Relaxed structures: AlGa3P4

In AlGa3P4, a fraction x of the P atoms was replaced by As. Every composition used one cell of 8 atoms with 4 of these sites, and the atoms and the lattice relaxed.

AlGa3P4 (P-43m), relaxed in PBE (GPAW):
{"group": "P-43m", "cell": {"a": 5.537}, "sites": [["Al", "1b", 0.5, 0.5, 0.5], ["Ga", "3d", 0, 0, 0.5], ["P", "4e", 0.2514, 0.2514, 0.2514]]}

AlGa3P4 (P-43m), relaxed in r2SCAN+D3(BJ) (GPAW):
{"group": "P-43m", "cell": {"a": 5.457}, "sites": [["Al", "1b", 0.5, 0.5, 0.5], ["Ga", "3d", 0, 0, 0.5], ["P", "4e", 0.2507, 0.2507, 0.2507]]}

AlGa3AsP3 (R3m), relaxed in PBEsol (VASP):
{"group": "R3m", "cell": {"a": 7.779, "c": 9.523}, "sites": [["Al", "3a", 0, 0, 0.4948], ["As", "3a", 0, 0, 0.7495], ["Ga", "9b", 0.1694, 0.3388, 0.835], ["P", "9b", 0.0007, 0.5004, 0.7502]]}

AlGa3AsP3 (R3m), relaxed in PBE (GPAW):
{"group": "R3m", "cell": {"a": 7.906, "c": 9.688}, "sites": [["Al", "3a", 0, 0, 0.4948], ["As", "3a", 0, 0, 0.7482], ["Ga", "9b", 0.1692, 0.3383, 0.835], ["P", "9b", 0.1674, 0.3348, 0.084]]}

AlGa3AsP3 (R3m), relaxed in r2SCAN+D3(BJ) (GPAW):
{"group": "R3m", "cell": {"a": 7.784, "c": 9.536}, "sites": [["Al", "3a", 0, 0, 0.4952], ["As", "3a", 0, 0, 0.7489], ["Ga", "9b", 0.169, 0.3381, 0.8348], ["P", "9b", 0.167, 0.3339, 0.0838]]}

AlGa3As2P2 (Cmm2), relaxed in PBEsol (VASP):
{"group": "Cmm2", "cell": {"a": 7.85, "b": 7.855, "c": 5.559}, "sites": [["Al", "2a", 0, 0, 0.4895], ["As", "4d", 0.2494, 0, 0.7502], ["Ga", "2b", 0, 0.5, 0.4923], ["Ga", "4c", 0.25, 0.25, 0.009], ["P", "4e", 0, 0.2508, 0.25]]}

AlGa3As2P2 (Cmm2), relaxed in PBE (GPAW):
{"group": "Cmm2", "cell": {"a": 7.981, "b": 7.986, "c": 5.65}, "sites": [["Al", "2a", 0, 0, 0.5107], ["As", "4e", 0, 0.2481, 0.2511], ["Ga", "2b", 0, 0.5, 0.5068], ["Ga", "4c", 0.25, 0.25, 0.9916], ["P", "4d", 0.2492, 0, 0.7486]]}

AlGa3As2P2 (Cmm2), relaxed in r2SCAN+D3(BJ) (GPAW):
{"group": "Cmm2", "cell": {"a": 7.852, "b": 7.854, "c": 5.556}, "sites": [["Al", "2a", 0, 0, 0.5098], ["As", "4e", 0, 0.2489, 0.2505], ["Ga", "2b", 0, 0.5, 0.5065], ["Ga", "4c", 0.25, 0.25, 0.9921], ["P", "4d", 0.2499, 0, 0.7492]]}

AlGa3As3P (R3m), relaxed in PBEsol (VASP):
{"group": "R3m", "cell": {"a": 7.933, "c": 9.721}, "sites": [["Al", "3a", 0, 0, 0.4946], ["As", "9b", 0.0004, 0.5002, 0.2503], ["Ga", "9b", 0.1695, 0.339, 0.8351], ["P", "3a", 0, 0, 0.2493]]}

AlGa3As3P (R3m), relaxed in PBE (GPAW):
{"group": "R3m", "cell": {"a": 8.066, "c": 9.876}, "sites": [["Al", "3a", 0, 0, 0.4945], ["As", "9b", 0.002, 0.501, 0.2499], ["Ga", "9b", 0.1692, 0.3385, 0.8351], ["P", "3a", 0, 0, 0.2507]]}

AlGa3As3P (R3m), relaxed in r2SCAN+D3(BJ) (GPAW):
{"group": "R3m", "cell": {"a": 7.925, "c": 9.705}, "sites": [["Al", "3a", 0, 0, 0.495], ["As", "9b", 0.0011, 0.5006, 0.2501], ["Ga", "9b", 0.1691, 0.3382, 0.8349], ["P", "3a", 0, 0, 0.2501]]}

AlGa3As4 (P-43m), relaxed in r2SCAN+D3(BJ) (GPAW):
{"group": "P-43m", "cell": {"a": 5.654}, "sites": [["Al", "1b", 0.5, 0.5, 0.5], ["As", "4e", 0.2505, 0.2505, 0.2505], ["Ga", "3d", 0, 0, 0.5]]}
